Relaxed structures: BaMg2Sb2

In BaMg2Sb2, one Sb atom in 16 was replaced by As, Se or Te. All runs used one cell of 40 atoms, in which the atoms and the lattice relaxed.

BaMg2Sb2 (C2/c), relaxed in PBEsol:
{"group": "C2/c", "cell": {"a": 11.396, "b": 8.371, "c": 8.077, "beta": 126.88}, "sites": [["Ba", "4e", 0, 0.0622, 0.75], ["Mg", "8f", 0.1222, 0.3884, 0.4892], ["Sb", "8f", 0.1731, 0.3136, 0.1867]]}

As substituting for Sb in BaMg2Sb2 (C2/c), 1 in 16, relaxed in PBEsol:
40
Lattice="11.3728 0.0041 0.0691 -4.8868 8.3788 6.4361 -4.8928 -8.3262 6.3621" pbc="T T T"
As 6.631 -1.494 1.231
Ba 10.118 -0.484 1.543
Sb 2.197 -1.541 2.025
Mg 4.753 -0.901 3.085
Mg -0.934 3.273 3.12
Mg 7.474 -3.069 3.152
Mg 1.777 0.941 3.336
Sb -1.4 -2.534 4.316
Sb 4.307 1.509 4.496
Ba -3.625 0.585 4.811
Ba 1.99 -3.653 4.857
Ba 2.026 4.821 5.069
Sb 5.434 -2.622 5.168
Sb -0.291 -6.745 5.254
Sb -0.26 1.648 5.292
Sb 5.455 5.726 5.264
Mg -3.43 -3.248 6.247
Mg 2.15 -7.48 6.448
Mg 2.222 0.986 6.419
Mg -3.408 5.132 6.372
Mg 5.072 -5.09 6.461
Mg -0.651 -0.901 6.465
Mg 5.076 3.249 6.532
Mg -0.606 7.415 6.525
Sb -3.808 -5.75 7.527
Sb 1.851 -1.524 7.631
Sb -3.82 2.642 7.658
Ba 5.263 -0.507 7.959
Ba -0.449 -4.657 8.126
Ba -0.448 3.662 8.195
Sb 3.013 -5.684 8.409
Sb -2.724 -1.567 8.409
Sb 2.97 2.744 8.451
Mg -0.22 -0.91 9.541
Mg -5.903 3.304 9.566
Mg 2.623 -3.221 9.71
Mg -3.137 0.911 9.752
Sb -6.256 -2.557 10.762
Sb -0.638 1.487 10.945
Ba 2.837 0.538 11.213

Se substituting for Sb in BaMg2Sb2 (C2/c), 1 in 16, spin-polarized, relaxed in PBEsol:
40
Lattice="11.402 0.0362 0.1063 -4.8552 8.4071 6.4021 -4.9083 -8.3591 6.2983" pbc="T T T"
Ba -1.139 -0.361 1.498
Sb 2.221 -1.53 2.037
Sb 7.936 2.648 2.101
Mg 4.716 -0.862 3.135
Mg -0.928 3.264 3.103
Mg 7.501 -3.068 3.165
Mg 1.845 0.989 3.31
Sb -1.407 -2.522 4.247
Sb 4.37 1.569 4.476
Ba 1.989 -3.71 4.805
Ba -3.574 0.568 4.886
Ba 2.054 4.716 4.957
Sb 5.467 -2.6 5.139
Sb -0.302 -6.789 5.229
Sb -0.21 1.636 5.257
Sb 5.483 5.806 5.324
Mg -3.426 -3.232 6.201
Mg 2.151 -7.439 6.41
Mg 5.091 -5.077 6.424
Mg -0.586 -0.925 6.402
Mg 2.271 0.996 6.401
Mg -3.401 5.16 6.362
Mg 5.13 3.304 6.528
Mg -0.658 7.453 6.456
Sb -3.798 -5.742 7.448
Sb 1.908 -1.524 7.587
Se 1.719 6.917 7.588
Sb -3.811 2.684 7.658
Ba -0.425 -4.603 8.034
Ba 5.309 -0.448 7.959
Ba -0.442 3.665 8.147
Sb -2.688 -1.547 8.338
Sb 2.989 2.808 8.408
Mg -0.186 -0.917 9.487
Mg -5.923 3.313 9.534
Mg 2.628 -3.222 9.688
Mg -3.101 0.909 9.697
Sb -6.253 -2.611 10.685
Sb -0.603 1.481 10.91
Ba 2.855 0.53 11.115

Te substituting for Sb in BaMg2Sb2 (C2/c), 1 in 16, spin-polarized, relaxed in PBEsol:
40
Lattice="11.3984 0.0185 0.1193 -4.8593 8.4304 6.3825 -4.8861 -8.421 6.3496" pbc="T T T"
Ba -1.166 -0.403 1.616
Sb 2.217 -1.55 2.038
Sb 7.9 2.637 2.148
Mg -0.98 3.256 3.14
Mg 4.653 -0.924 3.261
Mg 1.864 0.974 3.274
Mg 7.498 -3.298 3.383
Sb -1.393 -2.625 4.342
Sb 4.37 1.594 4.434
Sb -1.352 5.743 4.418
Ba 2.027 -3.729 4.788
Ba 2.062 4.627 4.787
Ba -3.619 0.494 4.887
Sb -0.259 -6.859 5.217
Sb -0.215 1.539 5.206
Sb 5.459 -2.627 5.28
Sb 5.452 5.828 5.33
Mg -3.429 -3.245 6.326
Mg -3.441 5.173 6.346
Mg 2.254 -7.367 6.355
Mg 2.289 0.937 6.369
Mg 5.07 -5.144 6.521
Mg -0.587 -0.964 6.455
Mg 5.104 3.301 6.529
Mg -0.676 7.512 6.45
Sb -3.802 -5.759 7.54
Sb 1.917 -1.567 7.618
Sb -3.813 2.68 7.611
Te 1.882 6.889 7.608
Ba -0.387 -4.648 7.988
Ba -6.086 -0.477 7.988
Ba -0.424 3.687 7.978
Sb -2.67 -1.543 8.397
Sb 3 2.702 8.429
Mg -0.163 -0.938 9.549
Mg -5.899 3.28 9.515
Mg 2.633 -3.253 9.734
Mg -3.046 0.946 9.66
Sb -0.541 1.572 10.819
Ba 2.844 0.511 11.229
